Relaxed structures: Sc2AgZn

In Sc2AgZn, every Zn atom was replaced by Li or Mg. Each began in the structure of Sc2AgZn, and the atoms and the lattice relaxed within its symmetry.

Sc2AgZn (Cmcm), relaxed in r2SCAN (VASP):
{"group": "Cmcm", "cell": {"a": 6.743, "b": 9.593, "c": 4.777}, "sites": [["Ag", "4c", 0, 0.3663, 0.75], ["Sc", "8g", 0.2465, 0.1218, 0.75], ["Zn", "4c", 0, 0.1311, 0.25]]}

Sc2AgZn (Cmcm), relaxed in PBEsol (VASP):
{"group": "Cmcm", "cell": {"a": 6.664, "b": 9.51, "c": 4.732}, "sites": [["Ag", "4c", 0, 0.3643, 0.75], ["Sc", "8g", 0.2466, 0.1206, 0.75], ["Zn", "4c", 0, 0.1324, 0.25]]}

Sc2AgLi (Cmcm), relaxed in PBEsol (VASP):
{"group": "Cmcm", "cell": {"a": 6.676, "b": 9.725, "c": 4.8}, "sites": [["Ag", "4c", 0, 0.356, 0.75], ["Li", "4c", 0, 0.1327, 0.25], ["Sc", "8g", 0.2458, 0.3828, 0.25]]}

Sc2AgMg (Cmcm), relaxed in PBEsol (VASP):
{"group": "Cmcm", "cell": {"a": 6.916, "b": 9.948, "c": 4.816}, "sites": [["Ag", "4c", 0, 0.3393, 0.75], ["Mg", "4c", 0, 0.1252, 0.25], ["Sc", "8g", 0.2313, 0.3821, 0.25]]}

Sc2AgLi (Cmcm), held on the lattice of Sc2AgZn, relaxed in r2SCAN (VASP):
{"group": "Cmcm", "cell": {"a": 6.747, "b": 9.588, "c": 4.777}, "sites": [["Ag", "4c", 0, 0.3604, 0.75], ["Li", "4c", 0, 0.1314, 0.25], ["Sc", "8g", 0.2485, 0.3817, 0.25]]}

Sc2AgLi (Cmcm), held on the lattice of Sc2AgZn, relaxed in PBEsol (VASP):
{"group": "Cmcm", "cell": {"a": 6.663, "b": 9.51, "c": 4.732}, "sites": [["Ag", "4c", 0, 0.3595, 0.75], ["Li", "4c", 0, 0.133, 0.25], ["Sc", "8g", 0.2485, 0.3826, 0.25]]}
